Relaxed structures: Ti4Mo

A uniaxial stress strained Ti4Mo along [100]. Positive strain is tensile. Indices refer to the conventional cell of the ordered crystal (I4/m). On the cubic axes of the simpler crystal in which Ti and Mo aren't told apart, [100] is of the type <210>. The atoms and the rest of the lattice relaxed, so that the only stress is the imposed one.

Ti4Mo (I4/m), relaxed in r2SCAN (VASP):
{"group": "I4/m", "cell": {"a": 7.247, "c": 3.205}, "sites": [["Mo", "2a", 0, 0, 0], ["Ti", "8h", 0.0901, 0.7205, 0.5]]}

Ti4Mo (I4/m), relaxed in PBEsol (VASP):
{"group": "I4/m", "cell": {"a": 7.145, "c": 3.166}, "sites": [["Mo", "2a", 0, 0, 0], ["Ti", "8h", 0.0908, 0.7182, 0.5]]}

Ti4Mo (I4/m), +0.5% uniaxial strain along [100], relaxed in r2SCAN (VASP):
{"group": "C2/m", "cell": {"a": 10.224, "b": 3.205, "c": 7.213, "beta": 134.57}, "sites": [["Mo", "2a", 0, 0, 0], ["Ti", "4i", 0.0898, 0.5, 0.3738], ["Ti", "4i", 0.2249, 0, 0.8151]]}

Ti4Mo (I4/m), +0.5% uniaxial strain along [100], relaxed in PBEsol (VASP):
{"group": "C2/m", "cell": {"a": 10.112, "b": 3.163, "c": 7.128, "beta": 134.75}, "sites": [["Mo", "2a", 0, 0, 0], ["Ti", "4i", 0.0907, 0.5, 0.3735], ["Ti", "4i", 0.2196, 0, 0.8105]]}

Ti4Mo (I4/m), +1% uniaxial strain along [100], relaxed in r2SCAN (VASP):
{"group": "C2/m", "cell": {"a": 10.218, "b": 3.205, "c": 7.186, "beta": 134.25}, "sites": [["Mo", "2a", 0, 0, 0], ["Ti", "4i", 0.0895, 0.5, 0.376], ["Ti", "4i", 0.2272, 0, 0.8174]]}

Ti4Mo (I4/m), +1% uniaxial strain along [100], relaxed in PBEsol (VASP):
{"group": "C2/m", "cell": {"a": 10.117, "b": 3.16, "c": 7.11, "beta": 134.5}, "sites": [["Mo", "2a", 0, 0, 0], ["Ti", "4i", 0.0904, 0.5, 0.3743], ["Ti", "4i", 0.2209, 0, 0.8119]]}

Ti4Mo (I4/m), +1.5% uniaxial strain along [100], relaxed in r2SCAN (VASP):
{"group": "C2/m", "cell": {"a": 10.225, "b": 3.202, "c": 7.169, "beta": 134.0}, "sites": [["Mo", "2a", 0, 0, 0], ["Ti", "4i", 0.0892, 0.5, 0.3767], ["Ti", "4i", 0.2285, 0, 0.8187]]}

Ti4Mo (I4/m), +1.5% uniaxial strain along [100], relaxed in PBEsol (VASP):
{"group": "C2/m", "cell": {"a": 10.123, "b": 3.158, "c": 7.094, "beta": 134.24}, "sites": [["Mo", "2a", 0, 0, 0], ["Ti", "4i", 0.0902, 0.5, 0.3751], ["Ti", "4i", 0.2222, 0, 0.8132]]}

Ti4Mo (I4/m), +1.5% uniaxial strain along [100], other dimensions held, relaxed in r2SCAN (VASP):
{"group": "C2/m", "cell": {"a": 10.326, "b": 3.205, "c": 7.247, "beta": 134.57}, "sites": [["Mo", "2a", 0, 0, 0], ["Ti", "4i", 0.0896, 0.5, 0.8062], ["Ti", "4i", 0.2264, 0, 0.6362]]}

Ti4Mo (I4/m), +1.5% uniaxial strain along [100], other dimensions held, relaxed in PBEsol (VASP):
{"group": "C2/m", "cell": {"a": 10.181, "b": 3.166, "c": 7.145, "beta": 134.57}, "sites": [["Mo", "2a", 0, 0, 0], ["Ti", "4i", 0.0903, 0.5, 0.8073], ["Ti", "4i", 0.2215, 0, 0.6305]]}
